Relaxed structures from a DFT study of C on Hf's site in HfO2 (P42/nmc)

They can include metastable forms and reference structures, such as a clean host or a free molecule. Learned potentials proposed many of the starting structures, and made any amorphous part.

A periodic cell (CHf19O40), relaxed in r2SCAN:
60
Lattice="3.5764 7.1528 -5.2019 3.5764 7.1528 5.2019 7.1528 -3.5764 -5.2019" pbc="T T T"
O 9.854 2.836 -8.061
O 7.918 4.471 -7.554
Hf 6.211 4.429 -6.476
Hf 9.645 4.531 -6.547
O 13.557 9.801 -5.556
O 6.355 2.689 -5.462
O 10.04 2.819 -5.495
O 6.097 6.196 -5.478
O 10.063 6.238 -5.437
O 8.12 4.552 -4.964
O 8.003 7.94 -5.044
O 8.252 1.014 -4.889
O 11.728 8.09 -4.882
O 4.47 8.018 -4.641
Hf 4.391 6.073 -4.033
Hf 8.025 9.692 -3.95
Hf 8.061 -0.803 -3.939
Hf 4.537 2.571 -3.856
Hf 8.06 2.766 -3.89
Hf 11.609 9.87 -3.887
Hf 7.893 6.321 -3.748
Hf 11.546 6.4 -3.715
O 6.308 10.175 -3.073
O 2.69 2.523 -3.027
O 6.26 -1.046 -2.863
O 9.843 2.586 -2.922
O 6.285 2.739 -2.867
O 6.123 6.009 -2.915
O 9.806 9.801 -2.869
O 9.744 6.283 -2.811
O 8 8.06 -2.519
O 4.561 0.901 -2.353
O 4.342 4.393 -2.411
O 8.152 11.755 -2.426
O 7.973 0.874 -2.322
O 8.055 4.461 -2.284
O 11.625 8.02 -2.305
O 4.677 8.321 -1.841
Hf 6.287 11.656 -1.503
Hf 2.692 0.852 -1.379
Hf 6.145 4.494 -1.377
Hf 9.64 8.073 -1.372
Hf 6.284 0.867 -1.239
Hf 2.665 4.527 -1.195
Hf 9.822 4.517 -1.213
C 5.214 8.667 -0.75
O 5.983 9.667 -0.564
O 2.606 2.634 -0.399
O 10.018 6.34 -0.288
O 6.288 2.677 -0.248
O 6.297 5.981 -0.073
O 7.885 11.393 0.128
O 4.37 4.378 0.19
O 8.209 8.036 0.247
O 8.317 4.452 0.334
O 4.799 8.109 0.384
Hf 4.567 6.114 1.244
Hf 7.998 6.276 1.24
O 6.291 6.426 2.357
O 4.413 8.101 2.952

A periodic cell (CHf19O40, charge +2), relaxed in r2SCAN:
60
Lattice="3.5764 7.1528 -5.2019 3.5764 7.1528 5.2019 7.1528 -3.5764 -5.2019" pbc="T T T"
O 9.892 2.854 -8.05
O 9.913 5.974 -8.034
O 7.907 4.382 -7.666
Hf 6.177 4.449 -6.602
Hf 9.611 4.512 -6.458
O 6.107 6.181 -5.583
O 6.306 2.779 -5.507
O 13.361 9.882 -5.46
O 9.809 2.702 -5.396
O 9.71 6.35 -5.39
O 8.016 0.958 -5.072
O 11.835 7.899 -5.08
O 8.043 4.526 -5.007
O 4.688 8.033 -4.664
O 7.782 8.094 -4.721
O 5.203 0.83 -4.576
Hf 8.032 -0.793 -3.989
Hf 7.962 2.718 -3.969
Hf 4.41 6.088 -4.049
Hf 11.582 9.863 -3.963
Hf 4.434 2.607 -3.907
Hf 7.944 6.273 -3.882
Hf 11.483 6.356 -3.815
O 6.137 5.984 -2.973
O 6.238 10.098 -2.979
O 6.228 2.839 -2.855
O 9.712 9.672 -2.913
O 9.755 2.554 -2.838
O 9.729 6.481 -2.827
O 7.901 0.908 -2.475
O 4.335 4.374 -2.475
O 11.679 8.117 -2.461
O 8.058 11.698 -2.5
O 8.084 4.484 -2.441
O 4.474 0.84 -2.175
O 7.821 7.892 -1.951
Hf 6.218 4.476 -1.49
Hf 6.2 11.626 -1.493
Hf 2.663 4.621 -1.365
Hf 2.627 0.928 -1.266
Hf 6.273 0.877 -1.297
Hf 9.726 4.454 -1.297
Hf 9.894 8.054 -1.237
O 4.478 8.131 -1.149
C 7.009 7.936 -0.931
O 2.738 2.826 -0.394
O 6.647 6.806 -0.404
O 6.75 9.089 -0.422
O 6.315 2.611 -0.271
O 10.053 6.155 -0.318
O 4.73 4.661 0.107
O 7.774 11.464 0.093
O 7.927 4.54 0.17
O 4.367 8.12 0.311
Hf 4.421 2.837 1.173
Hf 8.096 6.239 1.344
Hf 4.397 6.283 1.364
O 6.251 6.348 2.203
O 6.177 9.638 2.18
O 4.34 8.008 2.879

A periodic cell (CHf19O40, charge +4), relaxed in r2SCAN:
60
Lattice="3.5764 7.1528 -5.2019 3.5764 7.1528 5.2019 7.1528 -3.5764 -5.2019" pbc="T T T"
O 9.887 2.864 -8.011
O 9.857 6.016 -7.901
O 7.873 4.414 -7.593
Hf 9.597 4.403 -6.509
Hf 6.161 4.329 -6.435
Hf 9.857 7.883 -6.289
O 6.035 6.179 -5.597
O 6.18 2.563 -5.377
O 13.342 9.863 -5.431
O 9.875 2.731 -5.335
O 9.956 6.071 -5.287
O 8.111 0.866 -5.002
O 7.966 4.439 -5.001
O 11.611 8.038 -4.913
O 8.085 7.934 -4.783
Hf 8.078 9.922 -4.071
Hf 4.442 6.121 -4.047
Hf 11.598 9.859 -3.959
Hf 8.046 2.645 -3.893
Hf 8.044 -0.857 -3.815
Hf 4.505 2.661 -3.818
Hf 8.03 6.163 -3.768
Hf 11.588 6.324 -3.777
O 6.318 10.169 -3.086
O 6.287 2.845 -2.862
O 6.182 5.964 -2.937
O 9.766 2.489 -2.806
O 9.785 9.592 -2.849
O 9.848 6.364 -2.717
O 4.35 4.344 -2.493
O 8.138 11.678 -2.46
O 7.89 0.849 -2.352
O 8.168 4.452 -2.365
O 11.801 7.997 -2.375
O 4.625 0.84 -2.337
O 7.969 7.826 -1.997
O 4.663 8.272 -1.923
Hf 6.268 4.354 -1.484
Hf 6.223 11.615 -1.462
Hf 2.704 0.856 -1.43
Hf 10.036 8.014 -1.316
Hf 2.776 4.557 -1.232
Hf 9.824 4.54 -1.147
O 7.142 7.441 -0.911
C 5.188 8.587 -0.813
O 2.966 2.692 -0.451
O 5.801 9.686 -0.549
O 6.244 2.619 -0.277
O 9.799 6.312 -0.085
O 4.736 4.674 0.099
O 7.812 11.432 0.115
O 7.848 4.558 0.204
O 4.813 7.941 0.28
O 7.788 7.937 0.302
O 0.9 0.919 0.445
Hf 8.144 6.177 1.436
Hf 4.402 6.213 1.46
O 6.282 6.438 2.152
O 6.252 9.527 2.171
O 4.353 7.979 2.911

A periodic cell (CHf19O40, charge +4, atomic moments summing to 1.7 μB), relaxed in r2SCAN:
60
Lattice="3.5764 7.1528 -5.2019 3.5764 7.1528 5.2019 7.1528 -3.5764 -5.2019" pbc="T T T"
O 9.889 2.84 -8.014
O 9.861 6.057 -7.892
O 7.892 4.411 -7.655
Hf 6.195 4.291 -6.498
Hf 9.599 4.39 -6.536
Hf 9.867 7.898 -6.295
O 6.181 6.133 -5.624
O 6.339 2.632 -5.383
O 13.352 9.865 -5.413
O 6.406 -1.027 -5.291
O 9.878 2.703 -5.345
O 9.911 6.089 -5.264
O 8.031 4.399 -5.078
O 8.084 0.826 -4.918
O 11.573 8.043 -4.824
O 4.73 7.993 -4.676
O 8.074 7.979 -4.732
Hf 4.428 6.06 -4.058
Hf 7.981 6.111 -3.967
Hf 11.532 9.904 -3.964
Hf 8.029 2.632 -3.889
Hf 8.081 -0.935 -3.785
Hf 4.485 2.558 -3.824
Hf 11.492 6.37 -3.657
O 6.179 5.907 -3.009
O 6.372 10.14 -3.041
O 9.777 2.539 -2.786
O 6.259 2.746 -2.832
O 9.732 9.634 -2.81
O 9.652 6.463 -2.663
O 4.348 4.352 -2.495
O 8.112 4.409 -2.473
O 8.147 11.74 -2.484
O 7.947 0.835 -2.289
O 11.732 7.965 -2.272
O 4.567 0.825 -2.19
O 7.686 7.887 -2.071
O 4.626 8.362 -1.881
Hf 6.236 4.327 -1.529
Hf 6.274 11.614 -1.468
Hf 2.664 0.875 -1.355
Hf 2.762 4.557 -1.268
O 6.927 7.312 -1.284
Hf 9.716 4.468 -1.241
Hf 10.005 7.953 -1.088
C 5.131 8.676 -0.755
O 5.858 9.693 -0.508
O 2.963 2.731 -0.432
O 6.277 2.64 -0.256
O 7.83 4.626 0.129
O 4.768 4.702 0.077
O 7.847 11.384 0.082
O 4.735 8.015 0.305
O 8.328 7.977 0.388
Hf 4.517 2.818 1.099
Hf 4.401 6.237 1.431
Hf 8.164 6.27 1.418
O 6.278 6.521 2.068
O 6.223 9.549 2.18
O 4.311 8.052 2.93

A periodic cell (CHf19O40, charge -2), relaxed in r2SCAN:
60
Lattice="3.5764 7.1528 -5.2019 3.5764 7.1528 5.2019 7.1528 -3.5764 -5.2019" pbc="T T T"
O 10.001 2.742 -8.042
O 8.192 4.547 -7.499
Hf 6.423 4.453 -6.565
Hf 9.87 4.601 -6.339
O 6.346 2.72 -5.554
O 9.55 2.734 -5.568
O 6.112 6.146 -5.47
O 13.518 9.763 -5.495
O 9.759 6.451 -5.399
O 11.641 8.119 -4.959
O 7.995 0.923 -4.919
O 8.087 4.604 -4.871
O 7.723 8.089 -4.908
O 4.545 7.96 -4.618
Hf 4.519 6.023 -4.02
Hf 11.532 6.312 -3.955
Hf 8.109 -0.869 -3.922
Hf 4.487 2.522 -3.875
Hf 8.098 2.746 -3.933
Hf 8.201 9.832 -3.89
Hf 11.825 9.829 -3.862
Hf 8.012 6.416 -3.788
O 6.37 10.17 -3.113
O 10.012 10.139 -3.009
O 6.298 -0.855 -2.856
O 9.855 2.531 -2.929
O 6.271 2.637 -2.949
O 6.233 6.004 -2.895
O 9.843 6.075 -2.808
O 8.445 8.15 -2.581
O 8.056 0.912 -2.355
O 4.384 4.316 -2.372
O 11.632 8.051 -2.397
O 4.496 0.978 -2.272
O 8.193 11.714 -2.338
O 8.031 4.294 -2.238
O 4.628 8.471 -1.942
Hf 6.332 11.605 -1.459
Hf 6.327 0.97 -1.394
C 5.84 8.568 -1.38
Hf 2.681 0.842 -1.274
Hf 9.811 4.41 -1.283
Hf 6.174 4.534 -1.325
Hf 2.658 4.536 -1.238
Hf 9.87 7.976 -1.201
O 5.864 9.659 -0.586
O 2.362 2.686 -0.514
O 6.095 2.698 -0.33
O 9.982 6.169 -0.267
O 6.266 6.013 -0.011
O 4.257 4.5 0.228
O 7.805 11.371 0.214
O 8.254 4.406 0.309
O 8.313 7.975 0.303
O 4.074 7.999 0.524
Hf 8.094 6.199 1.269
Hf 4.634 6.247 1.391
O 6.169 9.558 2.063
O 6.417 6.323 2.423
O 4.46 7.747 3.065

A periodic cell (CHf19O40, charge -3, atomic moments summing to 0.6 μB), relaxed in r2SCAN:
60
Lattice="3.5764 7.1528 -5.2019 3.5764 7.1528 5.2019 7.1528 -3.5764 -5.2019" pbc="T T T"
O 10.07 2.776 -8.014
O 8.236 4.526 -7.542
Hf 6.458 4.421 -6.577
Hf 9.95 4.573 -6.371
O 6.456 2.663 -5.653
O 9.499 2.727 -5.588
O 6.058 6.12 -5.52
O 13.493 9.657 -5.456
O 9.7 6.41 -5.413
O 7.99 0.853 -4.87
O 8.026 4.594 -4.882
O 7.667 8.031 -4.849
O 11.309 8.231 -4.846
O 4.492 7.911 -4.648
Hf 8.101 2.71 -3.954
Hf 4.542 5.968 -4.042
Hf 11.531 6.363 -3.983
Hf 8.116 -0.96 -3.871
Hf 8.192 9.817 -3.926
Hf 4.458 2.49 -3.836
Hf 8.063 6.365 -3.768
Hf 11.854 9.847 -3.778
O 6.372 10.231 -3.153
O 10.003 10.225 -3.098
O 6.27 2.684 -3.002
O 9.885 2.592 -2.934
O 6.241 6.014 -2.911
O 6.289 -0.782 -2.849
O 9.87 6.072 -2.77
O 8.516 8.175 -2.587
O 4.371 4.318 -2.404
O 11.662 8.072 -2.361
O 8.233 11.754 -2.372
O 8.075 1.041 -2.305
O 8.049 4.324 -2.268
O 4.492 1.071 -2.212
O 4.658 8.534 -1.979
Hf 6.395 11.564 -1.519
Hf 6.346 0.962 -1.363
Hf 6.187 4.514 -1.371
Hf 2.707 0.819 -1.259
Hf 9.834 4.315 -1.292
Hf 2.682 4.512 -1.201
Hf 9.896 7.908 -1.181
C 5.854 8.64 -1.196
O 2.395 2.66 -0.484
O 5.633 9.915 -0.511
O 5.889 2.727 -0.43
O 9.946 6.09 -0.243
O 6.318 5.951 -0.014
O 4.224 4.563 0.234
O 7.904 11.304 0.167
O 8.246 4.323 0.257
O 8.366 7.958 0.339
O 4.036 8.01 0.532
Hf 8.125 6.129 1.207
Hf 4.684 6.276 1.381
O 6.145 9.591 2.093
O 6.483 6.362 2.401
O 4.489 7.729 3.067

A periodic cell (CHf19O40, charge -1, atomic moments summing to 0.7 μB), relaxed in r2SCAN:
60
Lattice="3.5764 7.1528 -5.2019 3.5764 7.1528 5.2019 7.1528 -3.5764 -5.2019" pbc="T T T"
O 10.032 2.791 -7.996
O 8.175 4.453 -7.52
Hf 6.404 4.472 -6.573
Hf 9.909 4.539 -6.377
O 9.691 2.706 -5.49
O 6.275 2.771 -5.48
O 6.1 6.158 -5.472
O 9.822 6.403 -5.459
O 13.449 9.83 -5.439
O 7.999 0.965 -4.913
O 4.166 4.294 -4.869
O 8.112 4.576 -4.927
O 7.801 8.045 -4.934
O 11.668 8.128 -4.949
O 4.422 7.971 -4.73
Hf 7.966 -0.868 -3.984
Hf 4.546 6.084 -3.965
Hf 11.584 6.293 -3.992
Hf 8.126 2.768 -3.933
Hf 8.22 9.766 -3.865
Hf 4.546 2.555 -3.842
Hf 8.067 6.366 -3.789
Hf 11.845 9.869 -3.825
O 6.209 -0.849 -2.915
O 9.834 2.549 -2.853
O 6.344 2.623 -2.89
O 6.263 6.031 -2.896
O 9.912 6.091 -2.861
O 6.285 9.709 -2.923
O 9.992 9.98 -2.916
O 8.357 8.066 -2.526
O 11.685 8.082 -2.365
O 8.091 0.776 -2.348
O 4.492 0.964 -2.293
O 4.445 4.313 -2.265
O 8.091 4.39 -2.292
O 8.12 11.576 -2.272
O 4.608 8.487 -2.113
C 5.836 8.964 -1.79
Hf 6.333 0.949 -1.383
Hf 2.696 0.845 -1.283
Hf 6.285 4.521 -1.317
Hf 9.879 4.466 -1.281
Hf 6.304 11.72 -1.327
Hf 2.692 4.494 -1.207
Hf 9.874 8.09 -1.25
O 5.939 9.714 -0.678
O 2.369 2.656 -0.444
O 6.102 2.693 -0.286
O 9.97 6.251 -0.314
O 6.158 6.033 -0.055
O 8.162 4.448 0.271
O 8.264 8.019 0.283
O 4.146 4.396 0.405
O 4.156 8.009 0.452
Hf 8.016 6.257 1.229
Hf 4.563 6.237 1.349
O 6.21 9.601 2.08
O 6.366 6.242 2.41
O 4.485 7.763 3.009

A periodic cell (CHf19O40, charge +1, atomic moments summing to 0.9 μB), relaxed in r2SCAN:
60
Lattice="3.5764 7.1528 -5.2019 3.5764 7.1528 5.2019 7.1528 -3.5764 -5.2019" pbc="T T T"
O 9.918 2.825 -8.068
O 9.983 6.008 -8.006
O 8.009 4.381 -7.637
Hf 6.319 4.374 -6.566
Hf 9.97 4.465 -6.424
O 6.288 6.151 -5.612
O 9.906 2.59 -5.461
O 6.274 2.762 -5.387
O 9.732 6.362 -5.442
O 13.325 9.896 -5.429
O 7.963 0.908 -4.975
O 8.183 4.418 -5.028
O 11.814 7.932 -4.976
O 4.69 7.966 -4.764
O 11.185 4.562 -4.701
O 7.885 8.092 -4.747
Hf 4.447 6.091 -3.973
Hf 8.011 6.184 -4.013
Hf 8.067 9.965 -3.972
Hf 8.138 -0.912 -3.93
Hf 8.054 2.692 -3.88
Hf 11.621 9.834 -3.914
Hf 4.515 2.598 -3.849
Hf 11.453 6.316 -3.771
O 6.244 5.868 -3.085
O 2.639 2.577 -3.042
O 6.316 10.278 -3.042
O 9.863 2.598 -2.84
O 6.281 2.822 -2.803
O 9.65 6.589 -2.781
O 9.699 9.643 -2.778
O 7.977 0.954 -2.374
O 4.4 4.412 -2.394
O 8.149 4.467 -2.418
O 11.662 8.138 -2.377
O 8.185 11.776 -2.396
O 4.567 0.936 -2.203
O 4.866 8.046 -2.028
O 7.256 7.989 -1.997
Hf 6.289 11.671 -1.46
Hf 2.675 4.511 -1.373
Hf 6.264 4.59 -1.405
Hf 2.685 0.883 -1.298
Hf 9.782 4.449 -1.267
C 6.066 7.919 -1.282
Hf 6.336 0.952 -1.232
Hf 9.871 8.038 -1.132
O 5.998 6.687 -0.562
O 6.277 9.086 -0.534
O 2.702 2.756 -0.375
O 6.383 2.65 -0.181
O 10.005 6.147 -0.218
O 4.747 4.548 0.192
O 7.894 4.61 0.188
O 7.746 11.459 0.181
O 8.486 7.973 0.464
Hf 4.52 6.317 1.25
Hf 8.213 6.222 1.393
O 6.34 6.502 2.154
O 4.4 8.141 2.999

A periodic cell (CHf19O40, charge +3, atomic moments summing to 0.9 μB), relaxed in r2SCAN:
60
Lattice="3.5764 7.1528 -5.2019 3.5764 7.1528 5.2019 7.1528 -3.5764 -5.2019" pbc="T T T"
O 9.887 2.876 -8.027
O 9.821 6.035 -7.978
O 7.855 4.386 -7.631
Hf 9.581 4.465 -6.558
Hf 6.173 4.359 -6.498
O 6.047 6.193 -5.7
O 6.388 2.72 -5.39
O 9.865 2.767 -5.359
O 13.401 9.814 -5.44
O 9.921 6.169 -5.322
O 8.041 4.512 -5.051
O 8.056 0.886 -4.945
O 11.657 8.038 -4.896
O 7.982 8.021 -4.669
Hf 4.416 6.081 -4.094
Hf 8.016 2.727 -3.928
Hf 8.018 6.196 -3.857
Hf 11.545 9.846 -3.898
Hf 8.047 -0.876 -3.834
Hf 4.505 2.625 -3.785
Hf 11.513 6.392 -3.71
O 6.161 5.835 -3.132
O 6.34 10.151 -3.076
O 9.75 2.512 -2.804
O 6.291 2.79 -2.797
O 9.65 9.581 -2.779
O 9.75 6.524 -2.734
O 4.341 4.384 -2.455
O 8.131 11.743 -2.504
O 8.161 4.452 -2.431
O 7.925 0.784 -2.306
O 11.729 8.069 -2.329
O 4.545 0.859 -2.156
O 4.647 8.337 -1.909
O 7.734 7.218 -1.75
Hf 6.253 4.442 -1.5
Hf 6.249 11.591 -1.473
Hf 2.643 0.914 -1.373
Hf 2.727 4.612 -1.273
Hf 9.76 4.438 -1.186
Hf 6.287 0.819 -1.13
Hf 9.909 8.024 -1.119
O 7.063 6.515 -0.853
C 5.183 8.648 -0.8
O 5.991 9.604 -0.579
O 2.903 2.773 -0.442
O 6.259 2.66 -0.227
O 9.945 6.174 -0.164
O 4.762 4.739 0.082
O 7.84 11.383 0.088
O 7.958 4.487 0.209
O 4.727 8.055 0.288
O 1.043 0.881 0.462
O 8.466 8.085 0.47
Hf 4.496 2.85 1.104
Hf 8.129 6.289 1.292
Hf 4.378 6.271 1.426
O 6.278 6.525 2.023
O 6.22 9.584 2.175
O 4.305 8.043 2.881

A periodic cell (CHf19O40, charge -3, atomic moments summing to 0.7 μB), relaxed in r2SCAN:
60
Lattice="3.5764 7.1528 -5.2019 3.5764 7.1528 5.2019 7.1528 -3.5764 -5.2019" pbc="T T T"
O 9.904 2.796 -8.024
O 8.139 4.918 -7.203
Hf 10.017 4.614 -6.513
Hf 6.382 4.472 -6.403
O 9.444 2.871 -5.561
O 6.226 2.66 -5.521
O 6.099 6.321 -5.469
O 13.512 9.679 -5.521
O 9.661 6.341 -5.368
O 4.391 4.293 -5.06
O 11.858 7.792 -5.064
O 7.77 8.256 -5.027
O 7.986 0.99 -4.936
O 7.729 4.592 -4.616
O 4.402 7.971 -4.607
Hf 8.145 -0.842 -3.976
Hf 4.463 2.502 -4.01
Hf 4.466 6.039 -4.011
Hf 11.729 9.591 -4.024
Hf 7.92 6.536 -3.909
Hf 8.06 2.762 -3.828
Hf 11.36 6.184 -3.779
Hf 8.351 9.891 -3.837
O 6.417 10.272 -3.278
O 9.917 2.525 -2.987
O 6.165 2.673 -2.891
O 6.188 6.018 -2.873
O 10.159 10.199 -2.879
O 6.389 -0.849 -2.826
O 9.591 6.08 -2.739
O 8.315 8.252 -2.56
O 4.24 4.334 -2.47
O 8.043 1.004 -2.357
O 11.584 7.973 -2.434
O 8.248 11.69 -2.416
O 4.527 0.905 -2.326
O 8.008 4.093 -2.005
O 4.819 8.642 -2.012
Hf 6.347 11.564 -1.542
Hf 2.679 0.942 -1.405
Hf 6.07 4.467 -1.426
Hf 6.304 0.903 -1.345
Hf 2.563 4.653 -1.234
Hf 9.789 7.968 -1.199
C 5.942 8.419 -1.225
Hf 9.787 4.419 -1.133
O 6.419 9.558 -0.801
O 2.254 2.741 -0.637
O 10.044 6.215 -0.258
O 6.354 2.69 -0.238
O 4.27 4.492 0.095
O 6.399 5.757 0.059
O 8.321 7.877 0.317
O 4.133 7.985 0.406
O 8.517 4.358 0.609
Hf 4.636 6.215 1.291
Hf 8.058 6.153 1.399
O 6.17 9.457 1.92
O 6.283 6.459 2.388
O 4.363 8.02 2.994

A periodic cell (CHf19O40, charge -4), relaxed in r2SCAN:
60
Lattice="3.5764 7.1528 -5.2019 3.5764 7.1528 5.2019 7.1528 -3.5764 -5.2019" pbc="T T T"
O 9.853 2.62 -8.103
O 8.189 4.756 -7.31
Hf 10.026 4.444 -6.562
Hf 6.398 4.439 -6.372
O 6.243 2.601 -5.556
O 9.446 2.709 -5.622
O 9.646 6.229 -5.516
O 13.31 9.562 -5.525
O 6.371 6.287 -5.362
O 7.953 8.203 -5.039
O 4.661 4.459 -4.89
O 7.975 0.84 -4.818
O 11.21 7.958 -4.82
O 7.813 4.473 -4.668
Hf 8.086 -1.099 -4.055
Hf 4.472 2.519 -4.055
Hf 11.504 6.072 -3.964
Hf 8.072 6.427 -3.961
Hf 11.709 9.678 -3.958
Hf 8.068 2.644 -3.84
Hf 4.632 6.17 -3.762
Hf 8.253 9.889 -3.822
O 6.306 10.096 -3.172
O 10.053 10.277 -2.96
O 6.379 -0.69 -2.906
O 9.965 2.617 -2.93
O 6.172 2.656 -2.912
O 9.767 5.986 -2.881
O 6.424 6.089 -2.81
O 4.427 8.017 -2.611
O 8.411 8.163 -2.598
O 4.372 1.004 -2.39
O 11.495 8.145 -2.305
O 8.178 11.623 -2.332
O 8.046 1.19 -2.201
O 4.469 4.614 -2.239
O 8.071 4.115 -2.084
Hf 6.336 11.503 -1.51
Hf 6.262 0.945 -1.358
Hf 2.689 0.79 -1.276
Hf 9.893 4.262 -1.289
Hf 2.596 4.505 -1.35
Hf 6.255 4.518 -1.336
Hf 9.831 7.884 -1.189
O 5.267 9.79 -0.824
O 2.346 2.637 -0.582
O 10.114 6.074 -0.376
O 6.224 2.774 -0.26
C 6.369 9.467 -0.269
O 0.898 0.631 0.13
O 6.361 5.936 0.061
O 4.212 4.472 0.262
O 4.141 7.836 0.296
O 8.384 7.825 0.323
O 8.465 4.407 0.477
Hf 4.654 6.173 1.321
Hf 8.062 6.142 1.416
O 6.206 10.261 1.988
O 6.307 6.257 2.513
O 4.58 8.061 2.767

A periodic cell (CHf19O40, charge +4), relaxed in HSE06:
60
Lattice="3.5764 7.1528 -5.2019 3.5764 7.1528 5.2019 7.1528 -3.5764 -5.2019" pbc="T T T"
O 9.895 2.86 -7.993
O 9.862 6.02 -7.892
O 7.879 4.412 -7.607
Hf 9.601 4.402 -6.503
Hf 6.166 4.317 -6.43
Hf 9.855 7.892 -6.295
O 6.046 6.172 -5.586
O 6.182 2.555 -5.352
O 13.341 9.864 -5.405
O 9.876 2.734 -5.312
O 9.949 6.077 -5.278
O 8.119 0.866 -5.015
O 7.962 4.435 -5.015
O 11.623 8.033 -4.934
O 8.081 7.939 -4.805
Hf 8.077 9.929 -4.07
Hf 4.444 6.109 -4.045
Hf 11.6 9.853 -3.952
Hf 8.046 2.643 -3.881
Hf 8.051 -0.859 -3.822
Hf 4.509 2.652 -3.811
Hf 8.021 6.167 -3.776
Hf 11.581 6.322 -3.773
O 6.319 10.171 -3.077
O 2.672 2.375 -3.023
O 6.182 5.965 -2.925
O 9.768 2.498 -2.778
O 6.283 2.832 -2.839
O 9.779 9.602 -2.827
O 9.841 6.365 -2.708
O 4.348 4.345 -2.503
O 8.139 11.676 -2.468
O 4.622 0.841 -2.358
O 7.89 0.854 -2.37
O 8.167 4.45 -2.382
O 11.793 8.011 -2.391
O 7.954 7.832 -1.998
O 4.678 8.278 -1.923
Hf 6.27 4.362 -1.481
Hf 6.221 11.607 -1.454
Hf 2.7 0.855 -1.416
Hf 10.026 8.014 -1.315
Hf 9.818 4.536 -1.151
Hf 2.771 4.568 -1.232
O 7.154 7.443 -0.912
C 5.182 8.585 -0.812
O 5.8 9.664 -0.55
O 2.961 2.699 -0.441
O 6.255 2.622 -0.253
O 9.807 6.306 -0.074
O 4.736 4.678 0.088
O 7.812 11.425 0.103
O 7.846 4.566 0.185
O 7.787 7.924 0.247
O 4.807 7.938 0.25
O 0.916 0.913 0.422
Hf 8.149 6.179 1.442
Hf 4.393 6.217 1.465
O 6.28 6.444 2.157
O 4.352 7.987 2.893

A periodic cell (CHf19O40, charge +3, net moment 1 μB), relaxed in HSE06:
60
Lattice="3.5764 7.1528 -5.2019 3.5764 7.1528 5.2019 7.1528 -3.5764 -5.2019" pbc="T T T"
O 9.897 2.876 -8.012
O 9.83 6.042 -7.969
O 7.864 4.383 -7.644
Hf 9.593 4.462 -6.556
Hf 6.18 4.353 -6.496
O 6.048 6.189 -5.69
O 6.389 2.718 -5.376
O 13.394 9.815 -5.42
O 9.863 2.77 -5.34
O 9.927 6.17 -5.315
O 8.041 4.512 -5.063
O 8.064 0.885 -4.964
O 11.671 8.03 -4.919
O 7.982 8.022 -4.693
Hf 4.419 6.074 -4.093
Hf 8.02 2.72 -3.919
Hf 8.016 6.193 -3.869
Hf 11.55 9.843 -3.903
Hf 8.06 -0.872 -3.841
Hf 4.505 2.621 -3.775
Hf 11.504 6.392 -3.707
O 6.165 5.823 -3.133
O 6.344 10.14 -3.06
O 9.754 2.513 -2.783
O 6.29 2.78 -2.779
O 9.649 9.579 -2.765
O 9.74 6.526 -2.725
O 4.341 4.385 -2.457
O 8.133 11.736 -2.507
O 8.162 4.45 -2.445
O 7.927 0.793 -2.329
O 11.728 8.08 -2.348
O 4.542 0.859 -2.17
O 4.671 8.336 -1.903
O 7.679 7.254 -1.746
Hf 6.255 4.445 -1.495
Hf 6.244 11.583 -1.464
Hf 2.642 0.913 -1.365
Hf 2.725 4.615 -1.263
Hf 9.759 4.437 -1.189
Hf 6.291 0.825 -1.14
Hf 9.906 8.029 -1.124
O 7.038 6.551 -0.873
C 5.19 8.638 -0.793
O 5.99 9.582 -0.573
O 2.894 2.772 -0.426
O 6.269 2.66 -0.209
O 9.943 6.174 -0.158
O 4.756 4.738 0.074
O 7.836 11.378 0.081
O 7.95 4.496 0.194
O 4.73 8.046 0.263
O 1.043 0.879 0.446
O 8.466 8.082 0.464
Hf 4.494 2.854 1.104
Hf 8.134 6.29 1.299
Hf 4.372 6.27 1.431
O 6.276 6.528 2.032
O 6.215 9.589 2.188
O 4.303 8.05 2.864

A periodic cell (CHf19O40, charge +2), relaxed in HSE06:
60
Lattice="3.5764 7.1528 -5.2019 3.5764 7.1528 5.2019 7.1528 -3.5764 -5.2019" pbc="T T T"
O 9.897 2.862 -8.031
O 9.917 5.987 -8.022
O 7.91 4.382 -7.681
Hf 6.181 4.443 -6.601
Hf 9.617 4.509 -6.461
O 6.098 6.18 -5.576
O 6.307 2.78 -5.487
O 9.807 2.704 -5.377
O 9.719 6.349 -5.378
O 13.354 9.882 -5.44
O 8.018 0.957 -5.088
O 11.838 7.892 -5.094
O 8.036 4.529 -5.021
O 4.684 8.034 -4.674
O 7.781 8.091 -4.739
O 5.208 0.832 -4.582
Hf 4.412 6.083 -4.052
Hf 8.036 -0.788 -3.994
Hf 7.964 2.719 -3.964
Hf 11.581 9.857 -3.963
Hf 4.439 2.607 -3.902
Hf 7.941 6.268 -3.884
Hf 11.477 6.351 -3.812
O 6.135 5.989 -2.964
O 6.239 10.089 -2.971
O 9.707 9.668 -2.891
O 9.759 2.561 -2.819
O 6.228 2.833 -2.834
O 9.725 6.484 -2.815
O 7.907 0.914 -2.489
O 4.334 4.376 -2.487
O 8.083 4.483 -2.457
O 11.682 8.123 -2.476
O 8.062 11.694 -2.512
O 4.477 0.839 -2.189
O 7.799 7.894 -1.95
Hf 6.221 4.481 -1.485
Hf 6.205 11.617 -1.491
Hf 2.665 4.627 -1.36
Hf 2.631 0.927 -1.272
Hf 6.279 0.874 -1.3
Hf 9.721 4.45 -1.301
Hf 9.889 8.059 -1.24
O 4.491 8.124 -1.147
C 7.005 7.936 -0.928
O 2.742 2.826 -0.385
O 6.652 6.814 -0.403
O 6.749 9.077 -0.421
O 10.04 6.151 -0.308
O 6.311 2.605 -0.249
O 4.725 4.666 0.093
O 7.774 11.46 0.078
O 7.914 4.54 0.151
O 4.376 8.12 0.286
Hf 4.422 2.839 1.169
Hf 8.1 6.239 1.343
Hf 4.393 6.287 1.367
O 6.251 6.356 2.212
O 6.178 9.634 2.188
O 4.337 8.018 2.862
